Computed properties of Ag2ZnSiO4 (I-4)

The starting structure is a calculated one from the Alexandria database (agm004763412).

Our DFT code relaxed the cell in r2SCAN, with our DFT code's soft PAW datasets, plane waves to 500 eV, Gaussian smearing of 0.1 eV. A copy was also relaxed with the hybrid HSE06 (our DFT code), PBEsol (our DFT code) and the machine-learned potential SevenNet-l3i5.

Computing times, on virtual CPUs of a shared AMD EPYC server
Method | k-points | One run
r2SCAN (our DFT code) | 10×10×10 | 2.1 min on 1 CPU
PBEsol (our DFT code) | 10×10×10 | 80 s on 1 CPU
r2SCAN+D3(BJ) (VASP) | 10×10×10 | not given
MGGAC (VASP) | 10×10×10 | not given
HSE06 (our DFT code) | 10×10×10 | 62 s on 12 CPUs
HSEsol (our DFT code) | 10×10×10 | 63 s on 12 CPUs
SevenNet-l3i5 | n/a | under 1 s on 1 CPU
One run is the wall time to compute the 8-atom cell from scratch, at fixed geometry with those k-points, plus any analysis of its bands, orbitals and charges, which differs between methods.

data_Ag2ZnSiO4
_symmetry_space_group_name_H-M 'I-4'
_symmetry_Int_Tables_number 82
_cell_length_a 4.997
_cell_length_b 4.997
_cell_length_c 8.269
_cell_angle_alpha 90
_cell_angle_beta 90
_cell_angle_gamma 90
loop_
_atom_site_label
_atom_site_fract_x
_atom_site_fract_y
_atom_site_fract_z
O1 0.152 0.2773 0.3624
Si1 0 0.5 0.25
Zn1 0 0 0.5
Ag1 0 0 0
Ag2 0.5 0 0.25

Zn has 4 O at 1.95 Å; Si has 4 O at 1.64 Å; Ag has 4 O at 2.36 to 2.41 Å.

Property | r2SCAN | HSE06 | PBEsol | SevenNet-l3i5
Band gap (eV) | 0.89 | 2.08 | 0.28 | n/a
Formation energy (eV/atom) | −1.603 | −1.515 | −1.424 | −1.420
Volume per atom (Å³) | 12.91 | 13.09 | 12.76 | 13.51
Bulk modulus (GPa) | n/a | n/a | n/a | 100
Harmonic-mean electron mass (m_e) | 0.324 | 0.354 | n/a | n/a
Harmonic-mean hole mass (m_e) | 2.35 | 2.11 | n/a | n/a
Highest TO phonon at Γ (cm⁻¹) | 885 | n/a | 859 | 832

In r2SCAN the gap is indirect; the valence edge is mainly O p and Ag d; the conduction edge is mainly Ag s and O s.

A sample of this composition has been made, with a cell that fits Pc (Hoerlin et al., 1995).

At 0 K, r2SCAN finds no imaginary vibration at the zone centre.